Relaxed structures: NaBiS2

A uniaxial stress strained NaBiS2 along [11-20]. Positive strain is tensile. Indices refer to the conventional cell of the ordered crystal (R-3m). On the cubic axes of the simpler crystal in which Na and Bi aren't told apart, [11-20] is of the type <110>. The atoms and the rest of the lattice relaxed, so that the only stress is the imposed one.

NaBiS2 (R-3m), +1% uniaxial strain along [11-20], relaxed in PBEsol (Quantum ESPRESSO):
{"group": "C2/m", "cell": {"a": 6.937, "b": 4.055, "c": 7.099, "beta": 109.23}, "sites": [["Bi", "2d", 0, 0.5, 0.5], ["Na", "2a", 0, 0, 0], ["S", "4i", 0.2458, 0, 0.7388]]}

NaBiS2 (R-3m), +2% uniaxial strain along [11-20], relaxed in PBEsol (Quantum ESPRESSO):
{"group": "C2/m", "cell": {"a": 6.92, "b": 4.095, "c": 7.084, "beta": 109.43}, "sites": [["Bi", "2d", 0, 0.5, 0.5], ["Na", "2a", 0, 0, 0], ["S", "4i", 0.2452, 0, 0.7385]]}

NaBiS2 (R-3m), +3% uniaxial strain along [11-20], relaxed in PBEsol (Quantum ESPRESSO):
{"group": "C2/m", "cell": {"a": 6.903, "b": 4.135, "c": 7.07, "beta": 109.61}, "sites": [["Bi", "2d", 0, 0.5, 0.5], ["Na", "2a", 0, 0, 0], ["S", "4i", 0.2446, 0, 0.7383]]}

NaBiS2 (R-3m), +3% uniaxial strain along [11-20], other dimensions held, relaxed in PBEsol (Quantum ESPRESSO):
{"group": "C2/m", "cell": {"a": 6.955, "b": 4.135, "c": 7.112, "beta": 109.02}, "sites": [["Bi", "2d", 0, 0.5, 0.5], ["Na", "2a", 0, 0, 0], ["S", "4i", 0.2427, 0, 0.7361]]}
